Relaxed structures: SnPb7Se4Te4

Biaxial strain was applied to SnPb7Se4Te4 in the (010) plane. Positive strain is tensile. Indices refer to the conventional cell of the ordered crystal (Pm). The atoms and the rest of the lattice relaxed, so that the only stress is the imposed one.

SnPb7Se4Te4 (Pm), -0.8% biaxial strain in the (010) plane, relaxed in r2SCAN+rVV10 (VASP):
{"group": "Pm", "cell": {"a": 8.851, "b": 4.48, "c": 13.261, "beta": 109.13}, "sites": [["Pb", "1a", 0.1909, 0, 0.6168], ["Pb", "1a", 0.4508, 0, 0.1258], ["Pb", "1a", 0.9249, 0, 0.1219], ["Pb", "1b", 0.0475, 0.5, 0.8744], ["Pb", "1b", 0.3024, 0.5, 0.3825], ["Pb", "1b", 0.5722, 0.5, 0.8739], ["Pb", "1b", 0.8193, 0.5, 0.3665], ["Se", "1a", 0.0585, 0, 0.3704], ["Se", "1a", 0.8145, 0, 0.877], ["Se", "1b", 0.4525, 0.5, 0.6307], ["Se", "1b", 0.6876, 0.5, 0.1213], ["Sn", "1a", 0.6749, 0, 0.6314], ["Te", "1a", 0.311, 0, 0.8717], ["Te", "1a", 0.5654, 0, 0.3838], ["Te", "1b", 0.1929, 0.5, 0.1304], ["Te", "1b", 0.935, 0.5, 0.6213]]}

SnPb7Se4Te4 (Pm), -0.8% biaxial strain in the (010) plane, relaxed in rev-vdW-DF2 (VASP):
{"group": "Pm", "cell": {"a": 8.872, "b": 4.497, "c": 13.304, "beta": 109.26}, "sites": [["Pb", "1a", 0.1936, 0, 0.6171], ["Pb", "1a", 0.4519, 0, 0.1261], ["Pb", "1a", 0.9265, 0, 0.1228], ["Pb", "1b", 0.0474, 0.5, 0.8747], ["Pb", "1b", 0.3035, 0.5, 0.3831], ["Pb", "1b", 0.5717, 0.5, 0.8744], ["Pb", "1b", 0.8195, 0.5, 0.3665], ["Se", "1a", 0.0584, 0, 0.3701], ["Se", "1a", 0.813, 0, 0.8764], ["Se", "1b", 0.4487, 0.5, 0.6301], ["Se", "1b", 0.6872, 0.5, 0.1208], ["Sn", "1a", 0.6777, 0, 0.6325], ["Te", "1a", 0.3093, 0, 0.8714], ["Te", "1a", 0.5652, 0, 0.3832], ["Te", "1b", 0.193, 0.5, 0.13], ["Te", "1b", 0.9332, 0.5, 0.6209]]}

SnPb7Se4Te4 (Pm), -1.6% biaxial strain in the (010) plane, relaxed in r2SCAN+rVV10 (VASP):
{"group": "Pm", "cell": {"a": 8.779, "b": 4.506, "c": 13.155, "beta": 109.13}, "sites": [["Pb", "1a", 0.1932, 0, 0.6168], ["Pb", "1a", 0.4517, 0, 0.1263], ["Pb", "1a", 0.9262, 0, 0.1227], ["Pb", "1b", 0.0476, 0.5, 0.8747], ["Pb", "1b", 0.3032, 0.5, 0.3836], ["Pb", "1b", 0.5721, 0.5, 0.8743], ["Pb", "1b", 0.819, 0.5, 0.3662], ["Se", "1a", 0.0573, 0, 0.3696], ["Se", "1a", 0.8132, 0, 0.8761], ["Se", "1b", 0.4509, 0.5, 0.6304], ["Se", "1b", 0.687, 0.5, 0.1207], ["Sn", "1a", 0.6778, 0, 0.6328], ["Te", "1a", 0.3096, 0, 0.8712], ["Te", "1a", 0.5645, 0, 0.3835], ["Te", "1b", 0.1928, 0.5, 0.1303], ["Te", "1b", 0.9339, 0.5, 0.6209]]}

SnPb7Se4Te4 (Pm), -1.6% biaxial strain in the (010) plane, relaxed in rev-vdW-DF2 (VASP):
{"group": "Pm", "cell": {"a": 8.8, "b": 4.523, "c": 13.197, "beta": 109.26}, "sites": [["Pb", "1a", 0.1947, 0, 0.6168], ["Pb", "1a", 0.4527, 0, 0.1263], ["Pb", "1a", 0.9274, 0, 0.123], ["Pb", "1b", 0.0471, 0.5, 0.8749], ["Pb", "1b", 0.3034, 0.5, 0.3838], ["Pb", "1b", 0.5712, 0.5, 0.8745], ["Pb", "1b", 0.8188, 0.5, 0.3661], ["Se", "1a", 0.0576, 0, 0.3696], ["Se", "1a", 0.8123, 0, 0.8761], ["Se", "1b", 0.4486, 0.5, 0.63], ["Se", "1b", 0.6872, 0.5, 0.1204], ["Sn", "1a", 0.6794, 0, 0.6333], ["Te", "1a", 0.3083, 0, 0.8711], ["Te", "1a", 0.5646, 0, 0.3832], ["Te", "1b", 0.1935, 0.5, 0.1301], ["Te", "1b", 0.9331, 0.5, 0.6207]]}

SnPb7Se4Te4 (Pm), -2.4% biaxial strain in the (010) plane, relaxed in r2SCAN+rVV10 (VASP):
{"group": "Pm", "cell": {"a": 8.708, "b": 4.533, "c": 13.048, "beta": 109.13}, "sites": [["Pb", "1a", 0.1948, 0, 0.6164], ["Pb", "1a", 0.4527, 0, 0.1265], ["Pb", "1a", 0.9272, 0, 0.1229], ["Pb", "1b", 0.0473, 0.5, 0.8749], ["Pb", "1b", 0.3031, 0.5, 0.3843], ["Pb", "1b", 0.5715, 0.5, 0.8745], ["Pb", "1b", 0.8182, 0.5, 0.3658], ["Se", "1a", 0.0562, 0, 0.3692], ["Se", "1a", 0.8124, 0, 0.8757], ["Se", "1b", 0.4505, 0.5, 0.6304], ["Se", "1b", 0.6869, 0.5, 0.1203], ["Sn", "1a", 0.6799, 0, 0.6337], ["Te", "1a", 0.3085, 0, 0.871], ["Te", "1a", 0.5638, 0, 0.3836], ["Te", "1b", 0.1934, 0.5, 0.1303], ["Te", "1b", 0.9336, 0.5, 0.6206]]}

SnPb7Se4Te4 (Pm), -2.4% biaxial strain in the (010) plane, relaxed in rev-vdW-DF2 (VASP):
{"group": "Pm", "cell": {"a": 8.729, "b": 4.549, "c": 13.09, "beta": 109.26}, "sites": [["Pb", "1a", 0.1962, 0, 0.6165], ["Pb", "1a", 0.4541, 0, 0.1264], ["Pb", "1a", 0.9287, 0, 0.1231], ["Pb", "1b", 0.0461, 0.5, 0.8751], ["Pb", "1b", 0.3026, 0.5, 0.3843], ["Pb", "1b", 0.5702, 0.5, 0.8746], ["Pb", "1b", 0.8176, 0.5, 0.3658], ["Se", "1a", 0.0564, 0, 0.3694], ["Se", "1a", 0.8114, 0, 0.876], ["Se", "1b", 0.4491, 0.5, 0.63], ["Se", "1b", 0.6877, 0.5, 0.1202], ["Sn", "1a", 0.6812, 0, 0.6339], ["Te", "1a", 0.3069, 0, 0.8709], ["Te", "1a", 0.5636, 0, 0.3833], ["Te", "1b", 0.1946, 0.5, 0.1302], ["Te", "1b", 0.9336, 0.5, 0.6205]]}

SnPb7Se4Te4 (Pm), -2.4% biaxial strain in the (010) plane, other dimensions held, relaxed in r2SCAN+rVV10 (VASP):
{"group": "Pm", "cell": {"a": 8.708, "b": 4.455, "c": 13.048, "beta": 109.13}, "sites": [["Pb", "1a", 0.1954, 0, 0.6166], ["Pb", "1a", 0.4527, 0, 0.1265], ["Pb", "1a", 0.9269, 0, 0.1228], ["Pb", "1b", 0.0474, 0.5, 0.8749], ["Pb", "1b", 0.3026, 0.5, 0.3841], ["Pb", "1b", 0.5718, 0.5, 0.8745], ["Pb", "1b", 0.8181, 0.5, 0.366], ["Se", "1a", 0.0562, 0, 0.3691], ["Se", "1a", 0.8124, 0, 0.8757], ["Se", "1b", 0.4506, 0.5, 0.6304], ["Se", "1b", 0.6868, 0.5, 0.1203], ["Sn", "1a", 0.6799, 0, 0.6333], ["Te", "1a", 0.3086, 0, 0.871], ["Te", "1a", 0.5638, 0, 0.3836], ["Te", "1b", 0.1932, 0.5, 0.1304], ["Te", "1b", 0.9334, 0.5, 0.6207]]}

SnPb7Se4Te4 (Pm), -2.4% biaxial strain in the (010) plane, other dimensions held, relaxed in rev-vdW-DF2 (VASP):
{"group": "Pm", "cell": {"a": 8.729, "b": 4.472, "c": 13.09, "beta": 109.26}, "sites": [["Pb", "1a", 0.196, 0, 0.6166], ["Pb", "1a", 0.4534, 0, 0.1265], ["Pb", "1a", 0.9278, 0, 0.1229], ["Pb", "1b", 0.0471, 0.5, 0.8751], ["Pb", "1b", 0.3027, 0.5, 0.3842], ["Pb", "1b", 0.5711, 0.5, 0.8746], ["Pb", "1b", 0.818, 0.5, 0.3659], ["Se", "1a", 0.0566, 0, 0.3693], ["Se", "1a", 0.8119, 0, 0.876], ["Se", "1b", 0.449, 0.5, 0.6301], ["Se", "1b", 0.6871, 0.5, 0.1201], ["Sn", "1a", 0.6807, 0, 0.6337], ["Te", "1a", 0.3076, 0, 0.8709], ["Te", "1a", 0.5639, 0, 0.3834], ["Te", "1b", 0.1939, 0.5, 0.1302], ["Te", "1b", 0.9332, 0.5, 0.6205]]}
